Relaxed structures: CaPt3PdB

One point defect at a time was put into CaPt3PdB: B vacancy; Pt-on-Pd antisite. The perfect cell has 36 atoms. Its lattice was held, and the atoms relaxed.

A neutral B vacancy in CaPt3PdB (P6/mmm), 36-atom cell, relaxed in r2SCAN:
{"group": "R32", "cell": {"a": 9.432, "c": 22.707}, "sites": [["B", "6c", 0, 0, 0.1645], ["B", "9e", 0, 0.3187, 0.5], ["Ca", "9d", 0, 0.6756, 0], ["Ca", "9e", 0, 0.671, 0.5], ["Pd", "3a", 0, 0, 0], ["Pd", "6c", 0, 0, 0.3315], ["Pd", "9d", 0, 0.3494, 0], ["Pt", "18f", 0.0002, 0.1675, 0.2309], ["Pt", "18f", 0.0004, 0.168, 0.0994], ["Pt", "18f", 0.001, 0.1632, 0.5676]]}

A neutral B vacancy in CaPt3PdB (P6/mmm), 36-atom cell, relaxed in PBEsol:
{"group": "R32", "cell": {"a": 9.379, "c": 22.565}, "sites": [["B", "6c", 0, 0, 0.3353], ["B", "9d", 0, 0.3204, 0], ["Ca", "9d", 0, 0.6704, 0], ["Ca", "9e", 0, 0.6745, 0.5], ["Pd", "3b", 0, 0, 0.5], ["Pd", "6c", 0, 0, 0.1682], ["Pd", "9e", 0, 0.3479, 0.5], ["Pt", "18f", 0.0004, 0.168, 0.5992], ["Pt", "18f", 0.0004, 0.1675, 0.7314], ["Pt", "18f", 0.0007, 0.163, 0.0674]]}

A neutral B vacancy in CaPt3PdB (P6/mmm), 36-atom cell, relaxed in r2SCAN+SOC:
{"group": "R32", "cell": {"a": 9.416, "c": 22.707}, "sites": [["B", "6c", 0, 0, 0.3353], ["B", "9d", 0, 0.3187, 0], ["Ca", "9d", 0, 0.6708, 0], ["Ca", "9e", 0, 0.6749, 0.5], ["Pd", "3b", 0, 0, 0.5], ["Pd", "6c", 0, 0, 0.1685], ["Pd", "9e", 0, 0.3483, 0.5], ["Pt", "18f", 0.0004, 0.1677, 0.731], ["Pt", "18f", 0.0006, 0.1681, 0.5995], ["Pt", "18f", 0.0009, 0.1632, 0.0677]]}

A neutral Pt-on-Pd antisite in CaPt3PdB (P6/mmm), 36-atom cell, relaxed in r2SCAN:
{"group": "R32", "cell": {"a": 9.432, "c": 22.707}, "sites": [["B", "3a", 0, 0, 0], ["B", "6c", 0, 0, 0.3338], ["B", "9d", 0, 0.3331, 0], ["Ca", "9d", 0, 0.6664, 0], ["Ca", "9e", 0, 0.6712, 0.5], ["Pd", "6c", 0, 0, 0.167], ["Pd", "9e", 0, 0.3401, 0.5], ["Pt", "3b", 0, 0, 0.5], ["Pt", "18f", 0.0001, 0.1665, 0.9339], ["Pt", "18f", 0.0002, 0.1667, 0.7322], ["Pt", "18f", 0.0003, 0.1667, 0.5996]]}

A neutral Pt-on-Pd antisite in CaPt3PdB (P6/mmm), 36-atom cell, relaxed in PBEsol:
{"group": "R32", "cell": {"a": 9.379, "c": 22.565}, "sites": [["B", "3a", 0, 0, 0], ["B", "6c", 0, 0, 0.3335], ["B", "9d", 0, 0.333, 0], ["Ca", "9d", 0, 0.6665, 0], ["Ca", "9e", 0, 0.6692, 0.5], ["Pd", "6c", 0, 0, 0.1669], ["Pd", "9e", 0, 0.3371, 0.5], ["Pt", "3b", 0, 0, 0.5], ["Pt", "18f", 0.0002, 0.1666, 0.9336], ["Pt", "18f", 0.0003, 0.1668, 0.7327], ["Pt", "18f", 0.0003, 0.1667, 0.5997]]}

A neutral Pt-on-Pd antisite in CaPt3PdB (P6/mmm), 36-atom cell, relaxed in r2SCAN+SOC:
{"group": "R32", "cell": {"a": 9.416, "c": 22.707}, "sites": [["B", "3a", 0, 0, 0], ["B", "6c", 0, 0, 0.3338], ["B", "9d", 0, 0.3331, 0], ["Ca", "9d", 0, 0.6665, 0], ["Ca", "9e", 0, 0.6701, 0.5], ["Pd", "6c", 0, 0, 0.167], ["Pd", "9e", 0, 0.3392, 0.5], ["Pt", "3b", 0, 0, 0.5], ["Pt", "18f", 0, 0.1665, 0.0662], ["Pt", "18f", 0.0002, 0.1666, 0.5995], ["Pt", "18f", 0.0002, 0.1667, 0.7324]]}
